Relaxed structures: YScInN3

One point defect at a time was put into YScInN3: Sc vacancy; H interstitial. The perfect cell has 30 atoms. Its lattice was held, and the atoms relaxed.

A neutral Sc vacancy in YScInN3 (Imm2), 30-atom cell, spin-polarized, relaxed in r2SCAN (VASP):
29
Lattice="4.9905 2.3639 -4.946 4.9905 2.3639 4.946 6.654 -4.7278 0" pbc="T T T"
N 8.317 0 -4.884
In 4.99 2.364 -4.937
N 9.989 -2.396 -3.279
Sc 9.989 -0.066 -3.307
Sc 6.646 0.066 -3.307
N 6.646 2.396 -3.279
Y 8.249 -2.423 -1.703
N 5.035 0.017 -1.72
N 8.317 0 -1.728
N 11.6 -0.017 -1.72
Y 8.386 2.423 -1.703
Y 4.99 2.364 -1.483
N 9.807 -2.355 0.014
In 6.661 0.028 0.01
In 9.973 -0.028 0.01
N 6.828 2.355 0.014
N 6.63 -2.423 0.063
In 3.382 0.048 0.062
In 13.253 -0.048 0.062
N 10.005 2.423 0.063
Sc 8.319 -2.397 1.629
N 5.008 -0.239 1.572
N 8.317 0 1.604
N 11.627 0.239 1.572
Sc 8.316 2.397 1.629
Y 6.641 0.045 3.251
Y 9.994 -0.045 3.251
N 9.769 -2.348 3.35
N 6.866 2.348 3.35

A neutral Sc vacancy in YScInN3 (Imm2), 30-atom cell, spin-polarized, relaxed in PBEsol (VASP) (doubtful):
29
Lattice="4.9651 2.3471 -4.9117 4.9651 2.3471 4.9117 6.6202 -4.6942 0" pbc="T T T"
N 8.275 0 -4.853
Sc 9.937 -0.068 -3.282
Sc 6.613 0.068 -3.282
N 9.946 -2.38 -3.243
N 6.605 2.38 -3.243
Y 8.208 -2.406 -1.69
N 5.01 0.02 -1.726
N 8.275 0 -1.739
N 11.54 -0.02 -1.726
Y 8.342 2.406 -1.69
Y 4.965 2.347 -1.455
N 9.745 -2.335 0.016
In 6.626 0.029 0.012
In 9.925 -0.029 0.012
N 6.805 2.335 0.016
N 6.59 -2.398 0.061
In 3.357 0.04 0.062
In 13.193 -0.04 0.062
N 9.961 2.398 0.061
Sc 8.282 -2.386 1.621
N 4.988 -0.237 1.572
N 8.275 0 1.603
N 11.563 0.237 1.572
Sc 8.269 2.386 1.621
Y 6.608 0.043 3.232
Y 9.942 -0.043 3.232
N 9.718 -2.332 3.313
N 6.833 2.332 3.313
In 4.965 2.347 4.909

A neutral H interstitial in YScInN3 (Imm2), 30-atom cell, relaxed in r2SCAN (VASP):
31
Lattice="4.9905 2.3639 -4.946 4.9905 2.3639 4.946 6.654 -4.7278 0" pbc="T T T"
In 11.66 -2.338 -4.906
N 8.345 0.016 -4.847
N 9.999 -2.343 -3.309
Sc 10 0.001 -3.311
Sc 6.657 0.072 -3.294
N 6.671 2.386 -3.324
N 8.288 0.015 -1.769
N 5.006 0.027 -1.71
N 11.651 0.024 -1.705
Y 8.363 -2.374 -1.587
Y 11.659 -2.326 -1.599
Y 8.302 2.403 -1.621
In 9.821 0.097 -0.166
In 3.336 0.009 0.025
In 6.647 0.001 0.026
In 13.361 0.015 0.016
N 6.678 -2.339 0.103
N 10.027 -2.282 0.129
N 6.672 2.379 0.117
N 9.994 2.367 0.098
H 11.094 -0.596 1.277
N 5.009 0.018 1.644
N 8.362 0.018 1.62
Sc 8.359 -2.316 1.653
N 11.745 0.083 1.677
Sc 5.069 2.192 1.687
Sc 8.346 2.38 1.66
N 10.02 -2.343 3.221
N 6.678 2.366 3.234
Y 6.69 -0.008 3.349
Y 9.988 0.031 3.36

A neutral H interstitial in YScInN3 (Imm2), 30-atom cell, relaxed in PBEsol (VASP):
31
Lattice="4.9651 2.3471 -4.9117 4.9651 2.3471 4.9117 6.6202 -4.6942 0" pbc="T T T"
In 11.6 -2.322 -4.871
N 8.303 0.016 -4.813
N 9.948 -2.327 -3.275
Sc 9.951 0.002 -3.284
Sc 6.623 0.068 -3.266
N 6.638 2.371 -3.293
N 8.246 0.015 -1.778
N 4.982 0.028 -1.715
N 11.594 0.024 -1.718
Y 8.32 -2.356 -1.574
Y 11.602 -2.309 -1.585
Y 8.26 2.387 -1.608
In 9.769 0.099 -0.174
In 3.32 0.012 0.026
In 6.613 0.003 0.029
In 13.289 0.014 0.018
N 6.646 -2.322 0.101
N 9.981 -2.255 0.131
N 6.64 2.36 0.115
N 9.945 2.351 0.098
H 11.012 -0.606 1.271
Sc 8.317 -2.298 1.649
N 4.984 0.016 1.645
N 8.321 0.019 1.621
N 11.682 0.077 1.673
Sc 5.047 2.177 1.681
Sc 8.306 2.363 1.654
N 9.971 -2.326 3.181
N 6.647 2.35 3.196
Y 6.658 -0.007 3.329
Y 9.939 0.03 3.34
